Tetragonal Nb8Ru from first principles

The starting structure is a calculated one from the Open Quantum Materials Database.

The geometry is from r2SCAN (our DFT code, 500 eV cutoff) under symmetry constraints. Single-point runs followed with the hybrid HSE06 (our DFT code). Values from PBEsol (our DFT code) and the machine-learned potential PET-OMat-S follow a separate relaxation.

Computing times, on virtual CPUs of a shared AMD EPYC server
Method | k-points | One run
r2SCAN (our DFT code) | 9×9×9 | 81 s on 1 CPU
r2SCAN (VASP) | 9×9×9 | not given
PBEsol (our DFT code) | 9×9×9 | 44 s on 1 CPU
r2SCAN+SOC (our DFT code) | 9×9×9 | 1.7 min on 2 CPUs
HSE06 (our DFT code) | 9×9×9 | 67 s on 16 CPUs
PET-OMat-S | n/a | under 1 s on 1 CPU
One run is the wall time to compute the 9-atom cell from scratch, at fixed geometry with those k-points, plus any analysis of its bands, orbitals and charges, which differs between methods.

HSE06 tends to make a metal's bands too wide and its moments too large, so a GGA is often nearer to measurement. The density of states is a broadened average over interpolated bands, and can be 20% or more from the value at the Fermi level itself.

The crystal is tetragonal (I4/mmm). Its primitive cell in fractional coordinates:
a, b, c = 3.266, 7.115, 7.115 Å; α, β, γ = 93.02°, 103.27°, 76.73°
Nb 0.6626 0 0.3252
Nb 0.3374 0 0.6748
Nb 0.3374 0.3252 0
Nb 0.6626 0.6748 0
Nb 0.6694 0.3306 0.6694
Nb 0.3306 0.6694 0.3306
Nb 0 0.6694 0.6694
Nb 0 0.3306 0.3306
Ru 0 0 0

Property | r2SCAN | HSE06 | PBEsol | PET-OMat-S
Formation energy (eV/atom) | −0.134 | n/a | −0.118 | −0.107
Volume per atom (Å³) | 17.41 | n/a | 16.95 | 17.75
Bulk modulus (GPa) | n/a | n/a | 201 | 187
Density of states at E_F (states/eV per atom) | 0.91 | 0.81 | 0.88 | n/a
Shear modulus (GPa) | n/a | n/a | 59 | 38
Debye temperature from elasticity (K) | n/a | n/a | 330 | 268
Highest phonon at Γ (cm⁻¹) | n/a | n/a | 228 | 217

It has no band gap in r2SCAN, and the states at the Fermi level are mainly Nb d. It has none in HSE06 either.

At 0 K, PBEsol finds no imaginary vibration at the zone centre.